Relaxed structures: MnAl

In MnAl, one Al atom in 16 was replaced by Fe or As. All runs used one cell of 32 atoms, in which the atoms and the lattice relaxed.

Fe substituting for Al in MnAl (P4/mmm), 1 in 16, spin-polarized, relaxed in r2SCAN:
{"group": "I4/mmm", "cell": {"a": 7.708, "c": 14.4}, "sites": [["Al", "2a", 0, 0, 0], ["Al", "4c", 0, 0.5, 0], ["Al", "4d", 0, 0.5, 0.25], ["Al", "4e", 0, 0, 0.2499], ["Al", "8f", 0.25, 0.25, 0.25], ["Al", "8h", 0.2443, 0.2443, 0.5], ["Fe", "2b", 0, 0, 0.5], ["Mn", "16n", 0, 0.2486, 0.3752], ["Mn", "16n", 0, 0.249, 0.1238]]}

Fe substituting for Al in MnAl (P4/mmm), 1 in 16, spin-polarized, relaxed in PBEsol:
{"group": "I4/mmm", "cell": {"a": 7.697, "c": 13.674}, "sites": [["Al", "2a", 0, 0, 0], ["Al", "4c", 0, 0.5, 0], ["Al", "4d", 0, 0.5, 0.25], ["Al", "4e", 0, 0, 0.2478], ["Al", "8f", 0.25, 0.25, 0.25], ["Al", "8h", 0.245, 0.245, 0.5], ["Fe", "2b", 0, 0, 0.5], ["Mn", "16n", 0, 0.2458, 0.3754], ["Mn", "16n", 0, 0.2502, 0.1236]]}

Fe substituting for Al in MnAl (P4/mmm), 1 in 16, spin-polarized, relaxed in r2SCAN+rVV10:
{"group": "I4/mmm", "cell": {"a": 7.691, "c": 14.341}, "sites": [["Al", "2a", 0, 0, 0], ["Al", "4c", 0, 0.5, 0], ["Al", "4d", 0, 0.5, 0.25], ["Al", "4e", 0, 0, 0.2499], ["Al", "8f", 0.25, 0.25, 0.25], ["Al", "8h", 0.2444, 0.2444, 0.5], ["Fe", "2b", 0, 0, 0.5], ["Mn", "16n", 0, 0.2485, 0.3752], ["Mn", "16n", 0, 0.2491, 0.1238]]}

As substituting for Al in MnAl (P4/mmm), 1 in 16, spin-polarized, relaxed in r2SCAN:
{"group": "I4/mmm", "cell": {"a": 7.645, "c": 14.705}, "sites": [["Al", "2a", 0, 0, 0], ["Al", "4c", 0, 0.5, 0], ["Al", "4d", 0, 0.5, 0.25], ["Al", "4e", 0, 0, 0.2474], ["Al", "8f", 0.25, 0.25, 0.25], ["Al", "8h", 0.2469, 0.2469, 0], ["As", "2b", 0, 0, 0.5], ["Mn", "16n", 0, 0.2487, 0.3748], ["Mn", "16n", 0, 0.251, 0.1244]]}

As substituting for Al in MnAl (P4/mmm), 1 in 16, spin-polarized, relaxed in PBEsol:
{"group": "I4/mmm", "cell": {"a": 7.682, "c": 13.793}, "sites": [["Al", "2a", 0, 0, 0], ["Al", "4c", 0, 0.5, 0], ["Al", "4d", 0, 0.5, 0.25], ["Al", "4e", 0, 0, 0.2469], ["Al", "8f", 0.25, 0.25, 0.25], ["Al", "8h", 0.2462, 0.2462, 0], ["As", "2b", 0, 0, 0.5], ["Mn", "16n", 0, 0.2464, 0.3763], ["Mn", "16n", 0, 0.2511, 0.1247]]}

As substituting for Al in MnAl (P4/mmm), 1 in 16, spin-polarized, relaxed in r2SCAN+rVV10:
{"group": "I4/mmm", "cell": {"a": 7.628, "c": 14.642}, "sites": [["Al", "2a", 0, 0, 0], ["Al", "4c", 0, 0.5, 0], ["Al", "4d", 0, 0.5, 0.25], ["Al", "4e", 0, 0, 0.2474], ["Al", "8f", 0.25, 0.25, 0.25], ["Al", "8h", 0.2469, 0.2469, 0], ["As", "2b", 0, 0, 0.5], ["Mn", "16n", 0, 0.2485, 0.375], ["Mn", "16n", 0, 0.251, 0.1244]]}
